Relaxed structures: Co2Cu3NiAl6

In Co2Cu3NiAl6, every Cu atom was replaced by Rh or Ir. Each began in the structure of Co2Cu3NiAl6, and the atoms and the lattice relaxed within its symmetry.

Co2Rh3NiAl6 (Pm), relaxed in PBEsol (VASP):
{"group": "Pm", "cell": {"a": 6.583, "b": 2.902, "c": 8.262, "beta": 110.15}, "sites": [["Al", "1a", 0.0024, 0, 0.2474], ["Al", "1a", 0.3222, 0, 0.0792], ["Al", "1a", 0.3368, 0, 0.5837], ["Al", "1a", 0.6737, 0, 0.9122], ["Al", "1a", 0.6795, 0, 0.429], ["Al", "1a", 0.9856, 0, 0.7489], ["Co", "1b", 0.6636, 0.5, 0.6693], ["Co", "1b", 0.9966, 0.5, 0.9978], ["Ni", "1b", 0.0051, 0.5, 0.5001], ["Rh", "1b", 0.3259, 0.5, 0.8302], ["Rh", "1b", 0.3383, 0.5, 0.3336], ["Rh", "1b", 0.6702, 0.5, 0.1686]]}

Co2Ir3NiAl6 (Pm), spin-polarized, relaxed in PBEsol (VASP):
{"group": "Pm", "cell": {"a": 6.59, "b": 2.919, "c": 8.291, "beta": 109.94}, "sites": [["Al", "1a", 0.0031, 0, 0.2473], ["Al", "1a", 0.3203, 0, 0.0788], ["Al", "1a", 0.3368, 0, 0.5838], ["Al", "1a", 0.6743, 0, 0.9114], ["Al", "1a", 0.6826, 0, 0.4308], ["Al", "1a", 0.9833, 0, 0.7484], ["Co", "1b", 0.6625, 0.5, 0.6696], ["Co", "1b", 0.996, 0.5, 0.9977], ["Ir", "1b", 0.3243, 0.5, 0.8297], ["Ir", "1b", 0.3394, 0.5, 0.3345], ["Ir", "1b", 0.6709, 0.5, 0.1686], ["Ni", "1b", 0.0065, 0.5, 0.4995]]}

Co2Ir3NiAl6 (Pm), held on the lattice of Co2Cu3NiAl6, spin-polarized, relaxed in r2SCAN (VASP):
{"group": "Pm", "cell": {"a": 6.498, "b": 2.856, "c": 8.231, "beta": 108.09}, "sites": [["Al", "1a", 0.0002, 0, 0.2454], ["Al", "1a", 0.3182, 0, 0.0797], ["Al", "1a", 0.3413, 0, 0.5859], ["Al", "1a", 0.6764, 0, 0.9098], ["Al", "1a", 0.6794, 0, 0.4291], ["Al", "1a", 0.9857, 0, 0.7503], ["Co", "1b", 0.6672, 0.5, 0.6658], ["Co", "1b", 0.9968, 0.5, 0.999], ["Ir", "1b", 0.3268, 0.5, 0.8304], ["Ir", "1b", 0.3345, 0.5, 0.336], ["Ir", "1b", 0.6685, 0.5, 0.1677], ["Ni", "1b", 0.0051, 0.5, 0.501]]}

Co2Ir3NiAl6 (Pm), held on the lattice of Co2Cu3NiAl6, spin-polarized, relaxed in PBEsol (VASP):
{"group": "Pm", "cell": {"a": 6.492, "b": 2.865, "c": 8.223, "beta": 108.12}, "sites": [["Al", "1a", 0.001, 0, 0.2471], ["Al", "1a", 0.3187, 0, 0.0793], ["Al", "1a", 0.3379, 0, 0.585], ["Al", "1a", 0.6759, 0, 0.9103], ["Al", "1a", 0.6823, 0, 0.4301], ["Al", "1a", 0.9847, 0, 0.7483], ["Co", "1b", 0.6644, 0.5, 0.6672], ["Co", "1b", 0.9966, 0.5, 0.9982], ["Ir", "1b", 0.3266, 0.5, 0.8309], ["Ir", "1b", 0.3372, 0.5, 0.3356], ["Ir", "1b", 0.6686, 0.5, 0.167], ["Ni", "1b", 0.0062, 0.5, 0.501]]}
